Relaxed structures: ZrTiAu8

In ZrTiAu8, every Ti atom was replaced by Cr or Hf. Each began in the structure of ZrTiAu8, and the atoms and the lattice relaxed within its symmetry.

ZrTiAu8 (P4/m), relaxed in N12 (VASP):
{"group": "P4/m", "cell": {"a": 6.552, "c": 4.033}, "sites": [["Au", "4j", 0.2082, 0.3977, 0], ["Au", "4k", 0.1074, 0.7006, 0.5], ["Ti", "1d", 0.5, 0.5, 0.5], ["Zr", "1a", 0, 0, 0]]}

ZrTiAu8 (P4/m), relaxed in r2SCAN+rVV10 (our DFT code):
{"group": "P4/m", "cell": {"a": 6.542, "c": 4.027}, "sites": [["Au", "4j", 0.2085, 0.3975, 0], ["Au", "4k", 0.1087, 0.7004, 0.5], ["Ti", "1d", 0.5, 0.5, 0.5], ["Zr", "1a", 0, 0, 0]]}

ZrCrAu8 (P4/m), spin-polarized, relaxed in PBEsol (our DFT code):
{"group": "P4/m", "cell": {"a": 6.478, "c": 4.046}, "sites": [["Au", "4j", 0.2063, 0.3995, 0], ["Au", "4k", 0.1051, 0.7, 0.5], ["Cr", "1d", 0.5, 0.5, 0.5], ["Zr", "1a", 0, 0, 0]]}

ZrCrAu8 (P4/m), spin-polarized, relaxed in r2SCAN+rVV10 (our DFT code):
{"group": "P4/m", "cell": {"a": 6.529, "c": 4.049}, "sites": [["Au", "4j", 0.2059, 0.3993, 0], ["Au", "4k", 0.1043, 0.7002, 0.5], ["Cr", "1d", 0.5, 0.5, 0.5], ["Zr", "1a", 0, 0, 0]]}

HfZrAu8 (P4/m), relaxed in PBEsol (our DFT code):
{"group": "P4/m", "cell": {"a": 6.545, "c": 4.075}, "sites": [["Au", "4j", 0.2038, 0.3973, 0], ["Au", "4k", 0.1069, 0.7035, 0.5], ["Hf", "1d", 0.5, 0.5, 0.5], ["Zr", "1a", 0, 0, 0]]}

HfZrAu8 (P4/m), relaxed in N12 (VASP):
{"group": "P4/m", "cell": {"a": 6.571, "c": 4.097}, "sites": [["Au", "4j", 0.2047, 0.3982, 0], ["Au", "4k", 0.1067, 0.7036, 0.5], ["Hf", "1d", 0.5, 0.5, 0.5], ["Zr", "1a", 0, 0, 0]]}

HfZrAu8 (P4/m), relaxed in r2SCAN+rVV10 (our DFT code):
{"group": "P4/m", "cell": {"a": 6.574, "c": 4.084}, "sites": [["Au", "4j", 0.2043, 0.3975, 0], ["Au", "4k", 0.1072, 0.7036, 0.5], ["Hf", "1d", 0.5, 0.5, 0.5], ["Zr", "1a", 0, 0, 0]]}

HfZrAu8 (P4/m), relaxed in HSE06 (our DFT code):
{"group": "P4/m", "cell": {"a": 6.617, "c": 4.085}, "sites": [["Au", "4j", 0.2045, 0.397, 0], ["Au", "4k", 0.1072, 0.7048, 0.5], ["Hf", "1d", 0.5, 0.5, 0.5], ["Zr", "1a", 0, 0, 0]]}

ZrCrAu8 (P4/m), held on the lattice of ZrTiAu8, spin-polarized, relaxed in r2SCAN (our DFT code):
{"group": "P4/m", "cell": {"a": 6.587, "c": 4.033}, "sites": [["Au", "4j", 0.2065, 0.3985, 0], ["Au", "4k", 0.1037, 0.7003, 0.5], ["Cr", "1d", 0.5, 0.5, 0.5], ["Zr", "1a", 0, 0, 0]]}

ZrCrAu8 (P4/m), held on the lattice of ZrTiAu8, spin-polarized, relaxed in PBEsol (our DFT code):
{"group": "P4/m", "cell": {"a": 6.502, "c": 4.028}, "sites": [["Au", "4j", 0.2066, 0.3991, 0], ["Au", "4k", 0.1048, 0.6999, 0.5], ["Cr", "1d", 0.5, 0.5, 0.5], ["Zr", "1a", 0, 0, 0]]}

ZrCrAu8 (P4/m), held on the lattice of ZrTiAu8, spin-polarized, relaxed in r2SCAN+rVV10 (our DFT code):
{"group": "P4/m", "cell": {"a": 6.543, "c": 4.027}, "sites": [["Au", "4j", 0.2062, 0.399, 0], ["Au", "4k", 0.1041, 0.6999, 0.5], ["Cr", "1d", 0.5, 0.5, 0.5], ["Zr", "1a", 0, 0, 0]]}
